Relaxed structures: Pd2CuSn

In Pd2CuSn, every Cu atom was replaced by Ag, In or Au. Each began in the structure of Pd2CuSn, and the atoms and the lattice relaxed within its symmetry.

Pd2AgSn (Pmmm), relaxed in PBEsol (VASP):
{"group": "Pmmm", "cell": {"a": 3.962, "b": 7.993, "c": 8.274}, "sites": [["Ag", "1c", 0, 0, 0.5], ["Ag", "1e", 0, 0.5, 0], ["Ag", "2p", 0.5, 0.2528, 0.5], ["Pd", "1a", 0, 0, 0], ["Pd", "1g", 0, 0.5, 0.5], ["Pd", "2o", 0.5, 0.2479, 0], ["Pd", "2s", 0.5, 0, 0.2491], ["Pd", "2t", 0.5, 0.5, 0.2511], ["Sn", "4u", 0, 0.2498, 0.2397]]}

Pd2InSn (Pmmm), unstable to distortion according to a learned potential, relaxed in PBEsol (VASP):
{"group": "Pmmm", "cell": {"a": 3.948, "b": 8.437, "c": 8.667}, "sites": [["In", "1c", 0, 0, 0.5], ["In", "1e", 0, 0.5, 0], ["In", "2p", 0.5, 0.2837, 0.5], ["Pd", "1a", 0, 0, 0], ["Pd", "1g", 0, 0.5, 0.5], ["Pd", "2o", 0.5, 0.2489, 0], ["Pd", "2s", 0.5, 0, 0.2541], ["Pd", "2t", 0.5, 0.5, 0.2416], ["Sn", "4u", 0, 0.2373, 0.2252]]}

Pd2AuSn (Pmmm), relaxed in PBEsol (VASP):
{"group": "Pmmm", "cell": {"a": 3.987, "b": 8.072, "c": 8.199}, "sites": [["Au", "1c", 0, 0, 0.5], ["Au", "1e", 0, 0.5, 0], ["Au", "2p", 0.5, 0.2556, 0.5], ["Pd", "1a", 0, 0, 0], ["Pd", "1g", 0, 0.5, 0.5], ["Pd", "2o", 0.5, 0.2483, 0], ["Pd", "2s", 0.5, 0, 0.2504], ["Pd", "2t", 0.5, 0.5, 0.2491], ["Sn", "4u", 0, 0.2483, 0.2395]]}

Pd2AuSn (Pmmm), held on the lattice of Pd2CuSn, relaxed in r2SCAN (VASP):
{"group": "Pmmm", "cell": {"a": 3.966, "b": 7.873, "c": 7.921}, "sites": [["Au", "1c", 0, 0, 0.5], ["Au", "1e", 0, 0.5, 0], ["Au", "2p", 0.5, 0.2551, 0.5], ["Pd", "1a", 0, 0, 0], ["Pd", "1g", 0, 0.5, 0.5], ["Pd", "2o", 0.5, 0.2477, 0], ["Pd", "2s", 0.5, 0, 0.2503], ["Pd", "2t", 0.5, 0.5, 0.2491], ["Sn", "4u", 0, 0.2487, 0.2411]]}

Pd2AuSn (Pmmm), held on the lattice of Pd2CuSn, relaxed in PBEsol (VASP):
{"group": "Pmmm", "cell": {"a": 3.938, "b": 7.835, "c": 7.838}, "sites": [["Au", "1c", 0, 0, 0.5], ["Au", "1e", 0, 0.5, 0], ["Au", "2p", 0.5, 0.255, 0.5], ["Pd", "1a", 0, 0, 0], ["Pd", "1g", 0, 0.5, 0.5], ["Pd", "2o", 0.5, 0.2477, 0], ["Pd", "2s", 0.5, 0, 0.2502], ["Pd", "2t", 0.5, 0.5, 0.2491], ["Sn", "4u", 0, 0.2488, 0.2413]]}
